Crystal record: CsRb2InBr4 (P2/m)

The starting structure is a calculated one from the Alexandria database (agm004775842).

How was it computed?
The geometry is from r2SCAN (our DFT code, 500 eV cutoff) under symmetry constraints. Single-point runs followed with the hybrid HSE06 (VASP). Values from PBEsol (our DFT code) follow a separate relaxation.

Computing times, on virtual CPUs of a shared AMD EPYC server
Method | k-points | One run
r2SCAN (our DFT code) | 3×5×3 | 64 s on 1 CPU
PBEsol (our DFT code) | 3×5×3 | 31 s on 1 CPU
r2SCAN+rVV10 (VASP) | 3×5×3 | not given
TASK (GPAW) | 3×5×3 | not given
HSE06 (VASP) | 2×3×2 | not given
DD-r2SCANH (our DFT code) | 2×3×2 | 90 s on 1 CPU
One run is the wall time to compute the 8-atom cell from scratch, at fixed geometry with those k-points, plus any analysis of its bands, orbitals and charges, which differs between methods. One run of DD-r2SCANH (our DFT code) leaves out the run for its permittivity.

The formation energy's elemental references include the Br2 molecule.

Where are the atoms?
The crystal is monoclinic (P2/m). Its primitive cell in JSON:
{"lattice_angstrom": [[0.0, -2.8278, 8.0146], [4.9209, 0.0, 0.0], [0.0, 8.5369, 0.0081]], "species": ["Br", "Br", "Br", "Br", "Rb", "Rb", "In", "Cs"], "fractional": [[0.2616, 0.0, 0.751], [0.7384, 0.0, 0.249], [0.2653, 0.5, 0.2567], [0.7347, 0.5, 0.7433], [0.0, 0.5, 0.5], [0.5, 0.0, 0.5], [0.5, 0.5, 0.0], [0.0, 0.0, 0.0]]}

What is known of its stability?
At 0 K, r2SCAN finds a vibration that is very soft or unstable.

What does the calculation predict?
Property | Method and value
Band gap (eV) | r2SCAN gives 3.55, HSE06 gives 4.04, PBEsol gives 3.04
Formation energy (eV/atom) | r2SCAN gives −1.759, PBEsol gives −1.563
Volume per atom (Å³) | r2SCAN gives 42.10, PBEsol gives 40.20
Bulk modulus (GPa) | PBEsol gives 15

In r2SCAN the gap is indirect; the valence edge is mainly Br p and In s. The hybrid DD-r2SCANH in our DFT code disagrees on the band gap, giving 5.43 eV.